Computed properties of Cd3Ga2SnO8 (Cm)

The starting structure is that of InGaZnO4 (R3m), with Zn replaced by Cd and In replaced by equal parts of Cd and Sn in one ordered arrangement.

How was it computed?
We optimised the atoms and lattice with plane-wave PBE in VASP, keeping the symmetry. We then ran the hybrid PBE0@PBE (GPAW) on the result. For comparison we relaxed it with the machine-learned potential MACE-MPA-0.

Computing times, on virtual CPUs of a shared server
Method | k-points | One run
PBE (VASP) | 7×4×7 | not given
revTPSS (VASP) | 7×4×7 | not given
PBE0@PBE (GPAW) | 4×3×4 | 16 min on 8 CPUs
MACE-MPA-0 | n/a | under 1 s on 1 CPU
One run is the wall time to compute the 14-atom cell from scratch, at fixed geometry with those k-points, plus any analysis of its bands, orbitals and charges, which differs between methods.

What does the calculation predict?
Property | Method and value
Band gap (eV) | PBE gives 0.42, PBE0@PBE gives 2.54
Formation energy (eV/atom) | PBE gives −1.424, MACE-MPA-0 gives −1.591
Volume per atom (Å³) | PBE gives 13.38, MACE-MPA-0 gives 13.37
Bulk modulus (GPa) | MACE-MPA-0 gives 131
Harmonic-mean electron mass (m_e) | PBE gives 0.133

In PBE the gap is direct; the valence edge is mainly O p; the conduction edge is mainly O s, Cd s and Ga s.

What is known of its stability?
At 0 K, MACE-MPA-0 finds no imaginary vibration in a supercell of 28 atoms.

Where are the atoms?
The crystal is monoclinic (Cm). Its primitive cell in POSCAR format:
Cd3Ga2SnO8
1.0
-3.3996 0 0
0 -6.0448 0
1.6998 1.1239 9.117
O Ga Cd Sn
8 2 3 1
Direct
0.4503 0.1142 0.9006
0.0666 0.3187 0.1331
0.1792 0.0588 0.3584
0.2822 0.433 0.5644
0.9552 0.6785 0.9104
0.5691 0.8877 0.1383
0.6683 0.5616 0.3365
0.7843 0.9219 0.5687
0.1745 0.3887 0.349
0.6782 0.8946 0.3564
0.3298 0.1185 0.6596
0.8358 0.618 0.6717
0.5159 0.5053 0.0318
0.0106 0.0002 0.0212